Relaxed structures: Mg2Pb2SnS5

Films of Mg2Pb2SnS5 with (11-20) faces were cut to different thicknesses. Each has the bulk's composition, and bare surfaces. The in-plane lattice was held at the bulk's, and all atoms relaxed.

The (11-20) surface of Mg2Pb2SnS5 (R3m), 3.9 Å film, relaxed in HSE06:
20
Lattice="16.6933 0.0006 0 -0.9435 6.8079 0 0 0 14.9697" pbc="T T F"
Pb 6.312 2.183 6.354
Pb 16.198 3.421 6.473
Sn 9.363 4.939 6.455
S 1.608 1.044 6.632
S 11.427 2.094 6.612
S 4.362 4.559 6.65
S 14.179 5.644 6.662
S 8.414 0.062 6.925
Mg 13.23 0.48 7.325
Mg 2.475 6.213 7.289
Mg 12.758 3.884 7.645
Mg 2.946 2.809 7.68
S 7.942 3.466 8.045
S 4.834 1.155 8.32
S 14.651 2.24 8.307
S 1.136 4.448 8.337
S 10.955 5.498 8.358
Pb 16.67 0.017 8.497
Sn 9.835 1.535 8.514
Pb 5.841 5.587 8.615

The (11-20) surface of Mg2Pb2SnS5 (R3m), 3.9 Å film, relaxed in PBEsol:
20
Lattice="16.5653 -0.0002 0 -0.9366 6.7581 0 0 0 14.9697" pbc="T T F"
Pb 6.284 2.174 6.397
Pb 16.078 3.381 6.483
Sn 9.314 4.795 6.485
S 1.573 1.067 6.613
S 11.319 2.133 6.583
S 4.325 4.526 6.619
S 14.065 5.613 6.631
S 8.351 0.038 6.828
Mg 13.13 0.502 7.295
Mg 2.456 6.181 7.275
Mg 2.924 2.802 7.694
Mg 12.662 3.881 7.675
S 7.882 3.418 8.141
S 14.534 2.234 8.338
S 4.793 1.147 8.351
S 1.105 4.446 8.357
S 10.851 5.512 8.387
Pb 16.546 0.001 8.487
Sn 9.782 1.416 8.485
Pb 5.816 5.553 8.573

The (11-20) surface of Mg2Pb2SnS5 (R3m), 3.9 Å film, relaxed in r2SCAN:
20
Lattice="16.7591 0.0102 0 -0.9433 6.8064 0 0 0 14.9697" pbc="T T F"
Pb 6.334 2.188 6.347
Pb 16.265 3.431 6.472
Sn 9.401 4.957 6.451
S 1.621 1.042 6.629
S 11.476 2.09 6.611
S 4.381 4.564 6.647
S 14.235 5.65 6.662
S 8.446 0.07 6.933
Mg 13.281 0.48 7.326
Mg 2.49 6.213 7.289
Mg 12.81 3.883 7.643
Mg 2.962 2.81 7.681
S 7.974 3.474 8.037
S 4.853 1.161 8.323
S 14.707 2.247 8.307
S 1.15 4.445 8.341
S 11.004 5.493 8.359
Pb 16.736 0.028 8.498
Sn 9.872 1.553 8.519
Pb 5.863 5.591 8.623

The (11-20) surface of Mg2Pb2SnS5 (R3m), 5.9 Å film, relaxed in HSE06:
30
Lattice="16.6933 0.0006 0 -0.9435 6.8079 0 0 0 16.9392" pbc="T T F"
S 7.657 6.59 6.299
Pb 5.872 2.585 6.364
Pb 15.951 3.634 6.388
S 1.912 1.215 6.513
Sn 9.105 4.722 6.461
S 11.979 2.237 6.595
S 4.024 4.384 6.638
S 13.974 5.366 6.603
Mg 13.388 0.381 6.914
Mg 2.46 6.228 6.932
Pb 0.241 0.149 8.47
S 4.821 1.061 8.47
Sn 10.376 1.358 8.47
S 14.9 2.162 8.47
Mg 2.809 2.711 8.47
S 7.569 3.385 8.47
Mg 12.871 3.821 8.47
S 1.018 4.604 8.47
Pb 6.012 5.829 8.47
S 10.861 5.769 8.47
Mg 13.388 0.381 10.025
Mg 2.46 6.228 10.008
S 11.979 2.237 10.344
S 4.024 4.384 10.301
S 13.974 5.366 10.336
S 1.912 1.215 10.426
Sn 9.105 4.722 10.479
Pb 5.872 2.585 10.576
Pb 15.951 3.634 10.551
S 7.657 6.59 10.64

The (11-20) surface of Mg2Pb2SnS5 (R3m), 5.9 Å film, relaxed in PBEsol:
30
Lattice="16.5653 -0.0002 0 -0.9366 6.7581 0 0 0 16.9392" pbc="T T F"
Pb 5.968 2.516 6.381
Pb 15.837 3.566 6.411
S 7.576 6.688 6.44
S 1.894 1.205 6.524
Sn 9.024 4.761 6.457
S 11.812 2.264 6.594
S 4.022 4.279 6.636
S 13.86 5.327 6.62
Mg 13.26 0.416 6.916
Mg 2.456 6.155 6.92
Pb 0.207 0.11 8.47
S 4.844 1.017 8.47
Sn 10.187 1.342 8.47
S 14.733 2.112 8.47
Mg 2.816 2.664 8.47
S 7.666 3.349 8.47
Mg 12.721 3.809 8.47
S 1.015 4.546 8.47
Pb 5.898 5.705 8.47
S 10.739 5.743 8.47
Mg 13.26 0.416 10.024
Mg 2.456 6.155 10.019
S 11.812 2.264 10.345
S 4.022 4.279 10.304
S 13.86 5.327 10.319
S 1.894 1.205 10.415
Pb 15.837 3.566 10.528
Sn 9.024 4.761 10.482
S 7.576 6.688 10.499
Pb 5.968 2.516 10.558

The (11-20) surface of Mg2Pb2SnS5 (R3m), 5.9 Å film, relaxed in r2SCAN:
30
Lattice="16.7591 0.0102 0 -0.9433 6.8064 0 0 0 16.9392" pbc="T T F"
S 7.688 6.639 6.329
Pb 5.919 2.572 6.363
Pb 16.019 3.627 6.385
S 1.922 1.211 6.509
Sn 9.125 4.746 6.454
S 12.026 2.249 6.589
S 4.052 4.376 6.631
S 14.038 5.375 6.604
Mg 13.437 0.386 6.906
Mg 2.471 6.215 6.921
Pb 0.234 0.14 8.47
S 4.832 1.051 8.47
Sn 10.417 1.373 8.47
S 14.946 2.159 8.47
Mg 2.823 2.706 8.47
S 7.622 3.396 8.47
Mg 12.922 3.831 8.47
S 1.03 4.595 8.47
Pb 6.019 5.831 8.47
S 10.903 5.783 8.47
Mg 13.437 0.386 10.033
Mg 2.471 6.215 10.018
S 12.026 2.249 10.35
S 4.052 4.376 10.308
S 14.038 5.375 10.335
S 1.922 1.211 10.43
Sn 9.125 4.746 10.485
Pb 5.919 2.572 10.576
Pb 16.019 3.627 10.554
S 7.688 6.639 10.61

The (11-20) surface of Mg2Pb2SnS5 (R3m), 7.9 Å film, relaxed in HSE06:
40
Lattice="16.6933 0.0006 0 -0.9435 6.8079 0 0 0 18.9086" pbc="T T F"
Sn 9.271 4.891 5.846
S 11.524 2.108 5.976
Pb 6.215 2.155 5.982
Pb -0.461 3.473 6.137
S 8.413 0.067 6.178
S 14.194 5.621 6.155
S 1.674 1.096 6.343
S 4.263 4.541 6.351
Mg 13.283 0.485 6.724
Mg 2.47 6.235 7.031
Mg 12.729 3.912 7.094
Mg 2.941 2.815 7.514
S 7.935 3.435 7.557
S 10.896 5.559 7.71
Sn 9.929 1.375 7.83
S 14.605 2.251 7.888
S 4.854 1.148 8.085
S 1.101 4.496 8.123
Pb 5.975 5.588 8.139
Pb 16.629 0.026 8.158
S 1.572 1.092 10.786
Pb 6.447 2.184 10.77
Pb 16.158 3.43 10.75
S 4.382 4.552 10.824
S 14.133 5.655 11.02
Sn 9.457 4.779 11.079
S 11.368 2.155 11.199
S 8.407 0.032 11.352
Mg 2.469 6.219 11.395
Mg 13.201 0.508 11.814
Mg 2.942 2.831 11.878
Mg 12.811 3.889 12.185
S 4.735 1.137 12.557
S 1.202 4.499 12.566
S 7.941 3.47 12.731
Pb 0.011 0.069 12.772
S 14.666 2.217 12.754
S 11.052 5.512 12.933
Pb 5.743 5.559 12.927
Sn 9.743 1.487 13.062

The (11-20) surface of Mg2Pb2SnS5 (R3m), 7.9 Å film, relaxed in PBEsol:
40
Lattice="16.5653 -0.0002 0 -0.9366 6.7581 0 0 0 18.9086" pbc="T T F"
S 8.365 0.032 6.231
Pb 6.212 2.137 6.181
Sn 9.258 4.809 6.18
S 11.425 2.167 6.302
Pb -0.47 3.408 6.321
S 14.008 5.546 6.326
S 1.673 1.162 6.396
S 4.218 4.468 6.434
Mg 13.178 0.504 6.967
Mg 2.452 6.199 7.053
Mg 12.64 3.906 7.509
Mg 2.926 2.801 7.704
S 7.858 3.388 7.874
Sn 9.805 1.264 8.076
S 10.815 5.611 8.11
Pb 16.54 0.005 8.249
S 4.792 1.091 8.244
S 14.522 2.223 8.168
Pb 5.911 5.574 8.23
S 1.096 4.526 8.256
S 1.565 1.146 10.652
Pb 6.379 2.195 10.679
Pb 16.071 3.384 10.659
S 4.324 4.47 10.665
S 14.054 5.602 10.74
S 11.283 2.232 10.799
Sn 9.337 4.643 10.833
S 8.326 0.009 11.035
Mg 2.458 6.18 11.205
Mg 13.108 0.527 11.4
Mg 2.921 2.82 11.856
Mg 12.71 3.883 11.942
S 4.686 1.089 12.475
S 1.205 4.541 12.512
Pb -0.002 0.029 12.588
S 14.476 2.167 12.582
S 10.957 5.547 12.606
Sn 9.726 1.43 12.729
S 7.897 3.411 12.677
Pb 5.744 5.516 12.728

The (11-20) surface of Mg2Pb2SnS5 (R3m), 7.9 Å film, relaxed in r2SCAN:
40
Lattice="16.7591 0.0102 0 -0.9433 6.8064 0 0 0 18.9086" pbc="T T F"
Sn 9.336 4.912 5.916
Pb 6.229 2.169 6.008
S 11.579 2.112 6.092
S 8.454 0.068 6.184
Pb 16.271 3.482 6.197
S 14.226 5.61 6.233
S 1.703 1.104 6.358
S 4.288 4.539 6.39
Mg 13.331 0.483 6.835
Mg 2.49 6.239 7.044
Mg 12.776 3.912 7.23
Mg 2.959 2.814 7.558
S 7.961 3.44 7.592
S 10.944 5.561 7.827
Sn 9.923 1.377 7.897
S 14.668 2.252 7.993
S 4.873 1.144 8.125
Pb 16.719 0.036 8.201
S 1.122 4.505 8.158
Pb 6.01 5.613 8.175
Pb 6.481 2.21 10.734
Pb 16.247 3.439 10.708
S 1.594 1.101 10.75
S 4.401 4.547 10.783
S 14.197 5.656 10.916
Sn 9.451 4.78 11.012
S 11.415 2.158 11.082
S 8.432 0.037 11.316
Mg 2.487 6.217 11.351
Mg 13.247 0.509 11.678
Mg 2.962 2.835 11.864
Mg 12.859 3.886 12.073
S 4.76 1.135 12.519
S 1.232 4.507 12.551
Pb 16.742 0.079 12.712
S 14.697 2.206 12.676
S 7.982 3.471 12.725
S 11.108 5.515 12.817
Pb 5.757 5.572 12.901
Sn 9.808 1.509 12.993
